Relaxed structures: Nb3B2

In Nb3B2, a fraction x of the Nb atoms was replaced by Hf. Every composition used one cell of 10 atoms with 6 of these sites, and the atoms and the lattice relaxed.

Nb3B2 (P4/mbm), relaxed in mBEEF (VASP):
{"group": "P4/mbm", "cell": {"a": 6.166, "c": 3.275}, "sites": [["B", "4g", 0.1044, 0.3956, 0], ["Nb", "2a", 0, 0, 0], ["Nb", "4h", 0.1797, 0.6797, 0.5]]}

Nb3B2 (P4/mbm), relaxed in HISS (our DFT code):
{"group": "P4/mbm", "cell": {"a": 6.165, "c": 3.284}, "sites": [["B", "4g", 0.106, 0.394, 0], ["Nb", "2a", 0, 0, 0], ["Nb", "4h", 0.1779, 0.6779, 0.5]]}

HfNb5B4 (P4/m), relaxed in PBEsol (VASP):
{"group": "P4/m", "cell": {"a": 6.209, "c": 3.282}, "sites": [["B", "4j", 0.1048, 0.3958, 0], ["Hf", "1a", 0, 0, 0], ["Nb", "1c", 0.5, 0.5, 0], ["Nb", "4k", 0.1807, 0.6736, 0.5]]}

HfNb5B4 (P4/m), relaxed in mBEEF (VASP):
{"group": "P4/m", "cell": {"a": 6.205, "c": 3.291}, "sites": [["B", "4j", 0.1029, 0.3968, 0], ["Hf", "1a", 0, 0, 0], ["Nb", "1c", 0.5, 0.5, 0], ["Nb", "4k", 0.182, 0.6748, 0.5]]}

HfNb5B4 (P4/m), relaxed in HSE06 (our DFT code):
{"group": "P4/m", "cell": {"a": 6.229, "c": 3.303}, "sites": [["B", "4j", 0.1044, 0.3959, 0], ["Hf", "1a", 0, 0, 0], ["Nb", "1c", 0.5, 0.5, 0], ["Nb", "4k", 0.1805, 0.6721, 0.5]]}

HfNb5B4 (P4/m), relaxed in HISS (our DFT code):
{"group": "P4/m", "cell": {"a": 6.215, "c": 3.303}, "sites": [["B", "4j", 0.1045, 0.3959, 0], ["Hf", "1a", 0, 0, 0], ["Nb", "1c", 0.5, 0.5, 0], ["Nb", "4k", 0.1803, 0.6718, 0.5]]}

Hf3Nb3B4 (Amm2), relaxed in PBEsol (VASP):
{"group": "Amm2", "cell": {"a": 3.334, "b": 8.933, "c": 8.892}, "sites": [["B", "2a", 0, 0, 0.3935], ["B", "2a", 0, 0, 0.6018], ["B", "4d", 0, 0.1018, 0.0039], ["Hf", "2b", 0.5, 0, 0.8197], ["Hf", "4e", 0.5, 0.1824, 0.4991], ["Nb", "2b", 0.5, 0, 0.183], ["Nb", "4d", 0, 0.2455, 0.2481]]}

Hf3Nb3B4 (Amm2), relaxed in mBEEF (VASP):
{"group": "Amm2", "cell": {"a": 3.336, "b": 8.929, "c": 8.893}, "sites": [["B", "2a", 0, 0, 0.3957], ["B", "2a", 0, 0, 0.6005], ["B", "4d", 0, 0.1005, 0.0031], ["Hf", "2b", 0.5, 0, 0.8184], ["Hf", "4e", 0.5, 0.1837, 0.4992], ["Nb", "2b", 0.5, 0, 0.1849], ["Nb", "4d", 0, 0.2451, 0.248]]}

Hf3Nb3B4 (Amm2), relaxed in HSE06 (our DFT code):
{"group": "Amm2", "cell": {"a": 3.357, "b": 8.982, "c": 8.971}, "sites": [["B", "2a", 0, 0, 0.3935], ["B", "2a", 0, 0, 0.6021], ["B", "4d", 0, 0.1017, 0.0041], ["Hf", "2b", 0.5, 0, 0.82], ["Hf", "4e", 0.5, 0.1822, 0.499], ["Nb", "2b", 0.5, 0, 0.1842], ["Nb", "4d", 0, 0.2433, 0.247]]}

Hf3Nb3B4 (Amm2), relaxed in HISS (our DFT code):
{"group": "Amm2", "cell": {"a": 3.353, "b": 8.964, "c": 8.969}, "sites": [["B", "2a", 0, 0, 0.3932], ["B", "2a", 0, 0, 0.6025], ["B", "4d", 0, 0.1019, 0.0042], ["Hf", "2b", 0.5, 0, 0.8202], ["Hf", "4e", 0.5, 0.1817, 0.4991], ["Nb", "2b", 0.5, 0, 0.1842], ["Nb", "4d", 0, 0.2429, 0.2466]]}

Hf5NbB4 (P4/m), relaxed in PBEsol (VASP):
{"group": "P4/m", "cell": {"a": 6.373, "c": 3.418}, "sites": [["B", "4j", 0.1026, 0.4013, 0], ["Hf", "1c", 0.5, 0.5, 0], ["Hf", "4k", 0.1749, 0.6868, 0.5], ["Nb", "1a", 0, 0, 0]]}

Hf5NbB4 (P4/m), relaxed in mBEEF (VASP):
{"group": "P4/m", "cell": {"a": 6.36, "c": 3.425}, "sites": [["B", "4j", 0.1028, 0.4042, 0], ["Hf", "1c", 0.5, 0.5, 0], ["Hf", "4k", 0.1755, 0.6885, 0.5], ["Nb", "1a", 0, 0, 0]]}

Hf5NbB4 (P4/m), relaxed in HSE06 (our DFT code):
{"group": "P4/m", "cell": {"a": 6.423, "c": 3.465}, "sites": [["B", "4j", 0.1032, 0.4027, 0], ["Hf", "1c", 0.5, 0.5, 0], ["Hf", "4k", 0.1735, 0.6871, 0.5], ["Nb", "1a", 0, 0, 0]]}

Hf5NbB4 (P4/m), relaxed in HISS (our DFT code):
{"group": "P4/m", "cell": {"a": 6.412, "c": 3.47}, "sites": [["B", "4j", 0.1032, 0.4023, 0], ["Hf", "1c", 0.5, 0.5, 0], ["Hf", "4k", 0.1728, 0.686, 0.5], ["Nb", "1a", 0, 0, 0]]}

Hf3B2 (P4/mbm), relaxed in mBEEF (VASP):
{"group": "P4/mbm", "cell": {"a": 6.391, "c": 3.456}, "sites": [["B", "4g", 0.0989, 0.4011, 0], ["Hf", "2a", 0, 0, 0], ["Hf", "4h", 0.1791, 0.6791, 0.5]]}

Hf3B2 (P4/mbm), relaxed in HISS (our DFT code):
{"group": "P4/mbm", "cell": {"a": 6.445, "c": 3.522}, "sites": [["B", "4g", 0.0998, 0.4002, 0], ["Hf", "2a", 0, 0, 0], ["Hf", "4h", 0.176, 0.676, 0.5]]}
